Relaxed structures: Rh3Cu

Films of Rh3Cu with (11-20) faces were cut to different thicknesses. Each has the bulk's composition, and bare surfaces. Indices refer to the conventional cell of the ordered crystal (R-3m). On the cubic axes of the simpler crystal in which Cu and Rh aren't told apart, (11-20) is of the type {110}. The in-plane lattice was held at the bulk's, and all atoms relaxed.

Rh3Cu (R-3m), relaxed in PBEsol:
{"group": "R-3m", "cell": {"a": 2.662, "c": 25.591}, "sites": [["Cu", "3b", 0, 0, 0.5], ["Rh", "3a", 0, 0, 0], ["Rh", "6c", 0, 0, 0.2487]]}

The (11-20) surface of Rh3Cu (R-3m), 4.0 Å film, relaxed in r2SCAN:
12
Lattice="8.7032 -0.0022 0 -0.8218 4.562 0 0 0 15.6615" pbc="T T F"
Cu 4.352 -0.001 6.6
Rh 1.976 1.139 6.603
Rh -0.411 2.281 6.6
Rh 5.906 3.421 6.603
Rh 0 0 7.831
Rh 6.26 1.13 7.831
Cu 3.941 2.28 7.831
Rh 1.621 3.43 7.831
Cu 4.352 -0.001 9.062
Rh 1.976 1.139 9.058
Rh -0.411 2.281 9.061
Rh 5.906 3.421 9.058

The (11-20) surface of Rh3Cu (R-3m), 4.0 Å film, relaxed in PBEsol:
12
Lattice="8.6677 0 0 -0.8173 4.5369 0 0 0 15.6615" pbc="T T F"
Cu 4.334 0 6.603
Rh 1.959 1.145 6.604
Rh -0.409 2.268 6.595
Rh 5.891 3.392 6.604
Rh 0 0 7.831
Rh 6.249 1.117 7.831
Cu 3.925 2.268 7.831
Rh 1.601 3.42 7.831
Cu 4.334 0 9.059
Rh 1.959 1.145 9.058
Rh -0.409 2.268 9.067
Rh 5.891 3.392 9.058

The (11-20) surface of Rh3Cu (R-3m), 5.3 Å film, relaxed in r2SCAN:
16
Lattice="8.7032 -0.0022 0 -0.8218 4.562 0 0 0 16.9923" pbc="T T F"
Cu 4.352 -0.001 6.649
Rh 1.98 1.173 6.637
Rh -0.411 2.281 6.594
Rh 5.901 3.387 6.637
Rh 0 0 7.739
Rh 6.309 1.115 7.745
Rh 1.573 3.445 7.745
Cu 3.941 2.28 7.823
Cu 4.352 -0.001 9.169
Rh 1.984 1.164 9.248
Rh 5.898 3.396 9.248
Rh -0.411 2.281 9.254
Cu 3.941 2.28 10.343
Rh 0 0 10.398
Rh 6.312 1.106 10.355
Rh 1.569 3.454 10.355

The (11-20) surface of Rh3Cu (R-3m), 5.3 Å film, relaxed in PBEsol:
16
Lattice="8.6677 0 0 -0.8173 4.5369 0 0 0 16.9923" pbc="T T F"
Rh 1.966 1.166 6.632
Rh -0.409 2.268 6.608
Rh 5.885 3.371 6.632
Cu 4.334 0 6.658
Rh 0 0 7.749
Rh 6.283 1.107 7.766
Cu 3.925 2.268 7.814
Rh 1.567 3.43 7.766
Cu 4.334 0 9.178
Rh 1.976 1.161 9.227
Rh -0.409 2.268 9.243
Rh 5.875 3.376 9.227
Cu 3.925 2.268 10.334
Rh 0 0 10.385
Rh 6.293 1.103 10.361
Rh 1.557 3.434 10.361

The (11-20) surface of Rh3Cu (R-3m), 6.7 Å film, relaxed in r2SCAN:
20
Lattice="8.7032 -0.0022 0 -0.8218 4.562 0 0 0 18.3231" pbc="T T F"
Cu 4.352 -0.001 6.647
Rh 1.975 1.16 6.593
Rh -0.411 2.281 6.597
Rh 5.907 3.4 6.593
Rh 0 0 7.764
Rh 6.288 1.121 7.78
Cu 3.941 2.28 7.818
Rh 1.593 3.438 7.78
Cu 4.352 -0.001 9.162
Rh 1.992 1.148 9.162
Rh -0.411 2.281 9.162
Rh 5.89 3.411 9.162
Rh 6.288 1.121 10.543
Cu 3.941 2.28 10.505
Rh 1.593 3.438 10.543
Rh 0 0 10.559
Cu 4.352 -0.001 11.677
Rh 1.975 1.16 11.73
Rh -0.411 2.281 11.726
Rh 5.907 3.4 11.73

The (11-20) surface of Rh3Cu (R-3m), 6.7 Å film, relaxed in PBEsol:
20
Lattice="8.6677 0 0 -0.8173 4.5369 0 0 0 18.3231" pbc="T T F"
Rh 1.969 1.155 6.605
Rh -0.409 2.268 6.609
Rh 5.882 3.382 6.605
Cu 4.334 0 6.659
Rh 0 0 7.782
Rh 6.269 1.115 7.796
Cu 3.925 2.268 7.825
Rh 1.581 3.422 7.796
Cu 4.334 0 9.162
Rh 1.981 1.145 9.162
Rh -0.409 2.268 9.162
Rh 5.869 3.392 9.162
Rh 0 0 10.542
Rh 6.269 1.115 10.527
Cu 3.925 2.268 10.499
Rh 1.581 3.422 10.527
Cu 4.334 0 11.665
Rh 1.969 1.155 11.718
Rh -0.409 2.268 11.714
Rh 5.882 3.382 11.718

The (11-20) surface of Rh3Cu (R-3m), 8.0 Å film, relaxed in r2SCAN:
24
Lattice="8.7032 -0.0022 0 -0.8218 4.562 0 0 0 19.6539" pbc="T T F"
Rh 1.964 1.154 6.597
Rh -0.411 2.281 6.599
Rh 5.917 3.406 6.597
Cu 4.352 -0.001 6.678
Rh 0 0 7.821
Rh 6.274 1.118 7.82
Cu 3.941 2.28 7.805
Rh 1.607 3.442 7.82
Rh 2.007 1.145 9.134
Rh -0.411 2.281 9.138
Rh 5.875 3.415 9.134
Cu 4.352 -0.001 9.21
Cu 3.941 2.28 10.444
Rh 0 0 10.516
Rh 6.285 1.134 10.52
Rh 1.596 3.426 10.52
Cu 4.352 -0.001 11.849
Rh 2.018 1.161 11.834
Rh -0.411 2.281 11.833
Rh 5.863 3.399 11.834
Cu 3.941 2.28 12.976
Rh 0 0 13.054
Rh 6.328 1.125 13.057
Rh 1.553 3.435 13.057

The (11-20) surface of Rh3Cu (R-3m), 8.0 Å film, relaxed in PBEsol:
24
Lattice="8.6677 0 0 -0.8173 4.5369 0 0 0 19.6539" pbc="T T F"
Rh 1.954 1.153 6.61
Rh -0.409 2.268 6.614
Rh 5.896 3.384 6.61
Cu 4.334 0 6.688
Rh 0 0 7.834
Rh 6.256 1.111 7.83
Cu 3.925 2.268 7.818
Rh 1.594 3.426 7.83
Rh 1.995 1.143 9.143
Rh 5.856 3.394 9.143
Cu 4.334 0 9.211
Rh -0.409 2.268 9.151
Cu 3.925 2.268 10.443
Rh 0 0 10.503
Rh 6.264 1.126 10.511
Rh 1.586 3.411 10.511
Cu 4.334 0 11.836
Rh 2.003 1.158 11.824
Rh -0.409 2.268 11.82
Rh 5.847 3.379 11.824
Rh 0 0 13.04
Rh 6.305 1.116 13.043
Cu 3.925 2.268 12.966
Rh 1.546 3.421 13.043
